Crystal record: TaNbP2 (Pmn21)

TaNbP2 was built from WP (Pnma) by replacing W by Ta, then replacing 50% of the Ta by Nb in an ordered pattern.

Method
Structure relaxed by PBEsol in our DFT code. Relaxed separately: the hybrid HSE06 (our DFT code), the machine-learned potential PET-OMat-S and r2SCAN (our DFT code).

Computing times, on virtual CPUs of a shared AMD EPYC server
Method | k-points | One run
PBEsol (our DFT code) | 6×11×6 | 50 s on 1 CPU
r2SCAN (our DFT code) | 6×11×6 | 49 s on 1 CPU
r2SCAN-L (VASP) | 6×11×6 | not given
HSE06 (our DFT code) | 5×9×5 | 55 s on 4 CPUs
PET-OMat-S | n/a | under 1 s on 1 CPU
PBEsol+DMFT (w2dynamics) | 10×6×6 | not given
One run is the wall time to compute the 8-atom cell from scratch, at fixed geometry with those k-points, plus any analysis of its bands, orbitals and charges, which differs between methods. DMFT's k-points and times are for primitive cells, which can have fewer atoms, and one run covers its bands and all the iterations of its loop.

The formation energy's elemental references include orthorhombic P. HSE06 tends to make a metal's bands too wide and its moments too large, so a GGA is often nearer to measurement. The density of states is a broadened average over interpolated bands, and can be 20% or more from the value at the Fermi level itself.

Structure
The crystal is orthorhombic (Pmn21). Its primitive cell in extended XYZ format, in Å:
8
Lattice="5.9524 0 0 0 3.3007 0 0 0 6.4291" pbc="T T T"
P 4.159 0.825 0.429
P 1.799 2.476 5.996
P 4.769 2.476 3.644
P 1.177 0.825 2.782
Ta 3.009 0.825 4.462
Ta 5.92 2.476 1.247
Nb 2.944 2.476 1.971
Nb 0.032 0.825 5.186

Properties
Property | PBEsol | HSE06 | PET-OMat-S | r2SCAN
Formation energy (eV/atom) | −0.924 | −0.983 | −0.826 | −0.931
Volume per atom (Å³) | 15.79 | 16.01 | 16.46 | 16.38
Bulk modulus (GPa) | 178 | 172 | 167 | 171
Density of states within 0.4 eV of E_F (states/eV per atom) | 0.39 | 0.31 | n/a | 0.40
Shear modulus (GPa) | 101 | 96 | 87 | 70
Debye temperature from elasticity (K) | 446 | 436 | 418 | 378

It has no band gap in PBEsol, and the states at the Fermi level are mainly Nb d and Ta d. It has none in HSE06 either. Dynamical mean-field theory (PBEsol+DMFT in w2dynamics; U = 3 eV and J = 0.48 eV on Nb d; a static U of 2 eV on P p) describes the paramagnet at 600 K. Such results depend on U and J, and some true Mott insulators stay metals. The paramagnet is a Fermi liquid. It has a mass enhancement of 1.0 and no large unscreened d moment.

Stability
At 0 K, PBEsol finds no imaginary vibration at the zone centre.